Relaxed structures: ZrTe2

In ZrTe2, one Zr atom in 9 was replaced by Li, Cr or Ir. All runs used one cell of 27 atoms, in which the atoms and the lattice relaxed.

Li substituting for Zr in ZrTe2 (P-3m1), 1 in 9, relaxed in r2SCAN+rVV10 (our DFT code):
{"group": "R-3m", "cell": {"a": 11.974, "c": 19.872}, "sites": [["Li", "3a", 0, 0, 0], ["Te", "18h", 0.1054, 0.5527, 0.5783], ["Te", "18h", 0.1105, 0.221, 0.2448], ["Te", "18h", 0.111, 0.222, 0.5775], ["Zr", "6c", 0, 0, 0.3332], ["Zr", "18f", 0, 0.3306, 0]]}

Li substituting for Zr in ZrTe2 (P-3m1), 1 in 9, relaxed in rVV10 (our DFT code):
{"group": "R-3m", "cell": {"a": 12.083, "c": 19.969}, "sites": [["Li", "3a", 0, 0, 0], ["Te", "18h", 0.1061, 0.553, 0.5774], ["Te", "18h", 0.1106, 0.2211, 0.2438], ["Te", "18h", 0.111, 0.222, 0.5766], ["Zr", "6c", 0, 0, 0.3331], ["Zr", "18f", 0, 0.3306, 0]]}

Li substituting for Zr in ZrTe2 (P-3m1), 1 in 9, relaxed in BEEF-vdW (VASP):
{"group": "R-3m", "cell": {"a": 12.042, "c": 20.462}, "sites": [["Li", "3a", 0, 0, 0], ["Te", "18h", 0.1053, 0.5527, 0.5802], ["Te", "18h", 0.1105, 0.221, 0.246], ["Te", "18h", 0.1108, 0.2216, 0.5791], ["Zr", "6c", 0, 0, 0.3329], ["Zr", "18f", 0, 0.3309, 0]]}

Cr substituting for Zr in ZrTe2 (P-3m1), 1 in 9, spin-polarized, relaxed in r2SCAN+rVV10 (our DFT code):
{"group": "R-3m", "cell": {"a": 11.919, "c": 20.094}, "sites": [["Cr", "3a", 0, 0, 0], ["Te", "18h", 0.1067, 0.2134, 0.9145], ["Te", "18h", 0.1105, 0.5553, 0.912], ["Te", "18h", 0.111, 0.2221, 0.5784], ["Zr", "6c", 0, 0, 0.3326], ["Zr", "18f", 0, 0.3307, 0]]}

Cr substituting for Zr in ZrTe2 (P-3m1), 1 in 9, spin-polarized, relaxed in rVV10 (our DFT code):
{"group": "R-3m", "cell": {"a": 12.001, "c": 20.121}, "sites": [["Cr", "3a", 0, 0, 0], ["Te", "18h", 0.1064, 0.2129, 0.9133], ["Te", "18h", 0.1106, 0.5553, 0.9105], ["Te", "18h", 0.1111, 0.2221, 0.5769], ["Zr", "6c", 0, 0, 0.3328], ["Zr", "18f", 0, 0.3309, 0]]}

Cr substituting for Zr in ZrTe2 (P-3m1), 1 in 9, spin-polarized, relaxed in BEEF-vdW (VASP):
{"group": "R-3m", "cell": {"a": 11.932, "c": 20.918}, "sites": [["Cr", "3a", 0, 0, 0], ["Te", "18h", 0.1067, 0.2134, 0.9162], ["Te", "18h", 0.1102, 0.5551, 0.9137], ["Te", "18h", 0.1109, 0.2218, 0.5803], ["Zr", "6c", 0, 0, 0.3323], ["Zr", "18f", 0, 0.3306, 0]]}

Ir substituting for Zr in ZrTe2 (P-3m1), 1 in 9, relaxed in r2SCAN+rVV10 (our DFT code):
27
Lattice="5.9152 -3.4153 6.7475 -0.0041 6.8252 6.7483 -5.9135 -3.4096 6.7488" pbc="T T T"
Te 1.957 1.161 4.926
Te -0.048 4.544 4.867
Te 4.07 -2.354 5.044
Te 0.038 -2.286 4.992
Te -1.977 1.143 4.955
Te -4.181 -2.444 5.241
Zr 0.004 0.028 6.735
Zr -1.886 -3.396 6.779
Zr 2.131 -3.41 6.784
Te -1.948 -1.101 8.547
Te 1.992 -1.109 8.533
Te 0.003 2.308 8.529
Te 0.008 -2.231 11.699
Te -1.969 1.177 11.714
Te 1.986 1.163 11.717
Zr 1.997 -3.358 13.497
Zr -2.01 -3.324 13.468
Zr 0.011 0.025 13.511
Zr -4.032 0.146 13.463
Zr 4.011 0.131 13.497
Ir 5.725 3.096 13.497
Te -0.038 -4.837 15.005
Te -4.084 2.354 15.203
Te -2.01 -1.104 15.255
Te 1.967 -1.134 15.291
Te 0.015 2.282 15.321
Te 3.949 2.238 15.379

Ir substituting for Zr in ZrTe2 (P-3m1), 1 in 9, relaxed in rVV10 (our DFT code):
27
Lattice="5.97 -3.4471 6.7521 -0.0047 6.8871 6.7526 -5.9669 -3.4398 6.753" pbc="T T T"
Te -0.049 4.552 4.82
Te -1.991 1.152 4.928
Te 1.972 1.171 4.896
Te 4.093 -2.361 5.016
Te 0.047 -2.303 4.966
Te -4.209 -2.463 5.23
Zr 0.004 0.034 6.743
Zr -1.875 -3.427 6.78
Zr 2.163 -3.446 6.789
Te -1.962 -1.112 8.578
Te 2.011 -1.121 8.564
Te 0 2.328 8.564
Te 0.007 -2.25 11.682
Te -1.987 1.187 11.696
Te 2.006 1.17 11.696
Zr 2.024 -3.376 13.506
Zr -2.041 -3.333 13.479
Zr 0.017 0.027 13.516
Zr 4.052 0.138 13.506
Zr -4.077 0.156 13.47
Ir 5.757 3.094 13.506
Te -0.038 -4.87 15.031
Te -4.103 2.371 15.242
Te -2.028 -1.105 15.293
Te 1.982 -1.143 15.332
Te 3.955 2.24 15.44
Te 0.017 2.299 15.363

Ir substituting for Zr in ZrTe2 (P-3m1), 1 in 9, relaxed in BEEF-vdW (VASP):
27
Lattice="5.9236 -3.4201 7.0405 -0.0077 6.839 7.0467 -5.9271 -3.4132 7.0471" pbc="T T T"
Te -0.06 4.535 5.111
Te -1.99 1.143 5.211
Te 1.958 1.167 5.18
Te 4.071 -2.351 5.301
Te 0.047 -2.295 5.25
Te -4.19 -2.453 5.523
Zr 0.002 0.04 7.019
Zr -1.863 -3.393 7.072
Zr 2.164 -3.415 7.082
Te -1.946 -1.101 8.873
Te 1.989 -1.108 8.854
Te -0.004 2.306 8.854
Te 0 -2.225 12.263
Te -1.975 1.179 12.283
Te 1.978 1.161 12.282
Zr 1.999 -3.353 14.088
Zr -2.028 -3.299 14.064
Zr 0.013 0.034 14.118
Zr 4.018 0.143 14.089
Zr -4.06 0.178 14.054
Ir 5.706 3.066 14.088
Te -0.049 -4.843 15.613
Te -4.091 2.362 15.836
Te -2.031 -1.096 15.886
Te 1.965 -1.141 15.925
Te 3.937 2.228 16.025
Te 0.012 2.29 15.957
